Crystal record: CaCdFe2Ge4O12 (C2)

This crystal was built from CaFeGe2O6 (C2/c) by replacing 50% of the Ca by Cd in an ordered pattern.

How was it computed?
r2SCAN: meta-GGA DFT (VASP), gave the structure
PBEsol: plane-wave DFT (VASP), relaxed for itself

Computing times, on virtual CPUs of a shared AMD EPYC server
Method | k-points | One run
r2SCAN (VASP) | 5×5×6 | not given
r2SCAN (GPAW) | 5×5×6 | 35 min on 8 CPUs
PBEsol (VASP) | 5×5×6 | not given
TM (VASP) | 5×5×6 | not given
HSE06 (VASP) | 3×3×3 | not given
PBEsol+DMFT (w2dynamics) | 6×6×6 | not given
One run is the wall time to compute the 20-atom cell from scratch, at fixed geometry with those k-points, plus any analysis of its bands, orbitals and charges, which differs between methods. DMFT's k-points and times are for primitive cells, which can have fewer atoms, and one run covers its bands and all the iterations of its loop.

r2SCAN often misses the gap of magnetic compounds like this one. Bulk CaCdFe2Ge4O12 was computed with parallel spins. At its relaxed geometry under PBEsol, one antiparallel start ends about 160 meV per magnetic atom higher, and no other order was tried.

Where are the atoms?
The crystal is monoclinic (C2). Its primitive cell in extended XYZ format, in Å:
20
Lattice="5.0684 -4.5462 0.0659 5.0684 4.5462 0.0659 -1.2641 0 5.23" pbc="T T T"
O 5.404 -0.803 3.414
O 3.456 0.843 1.947
O 2.837 -0.803 4.562
O 6.049 0.843 0.8
O 6.163 -2.235 0.837
O 2.671 2.21 4.478
O 3.342 -2.235 1.91
O 5.569 2.21 3.499
O 0.736 0.362 2.852
O 8.089 -0.415 2.472
O 7.504 0.362 5.125
O 1.416 -0.415 0.275
Cd 4.12 -2.686 3.988
Ca 4.752 2.74 1.373
Fe 4.12 0.811 3.988
Fe 4.752 -0.779 1.373
Ge 1.781 0.886 1.475
Ge 7.08 -0.891 3.877
Ge 7.724 0.886 1.272
Ge 1.161 -0.891 4.099

What does the calculation predict?
Property | r2SCAN | PBEsol
Formation energy (eV/atom) | −1.883 | −1.696
Spin moment per atom (μB) | 0.40 | 0.41
Volume per atom (Å³) | 12.09 | 11.86

It has no band gap in r2SCAN, and the states at the Fermi level are mainly Fe d. TM in the program VASP disagrees on the spin moment per atom, giving 0.00 μB. Dynamical mean-field theory (PBEsol+DMFT in w2dynamics; U = 7.2 eV and J = 0.82 eV on Fe d; a static U of 8 eV on O p) describes the paramagnet at 600 K. Such results depend on U and J, and a gap is typically 0.6 eV off. The paramagnet is an insulator, whose states are 95% Fe d just below the gap and 1% just above. It has a gap of about 0.8 eV and unscreened d moments of up to 3.9 μB.

What is known of its stability?
At 0 K, the machine-learned potential PET-OMat-S finds no imaginary vibration in a supercell of 40 atoms.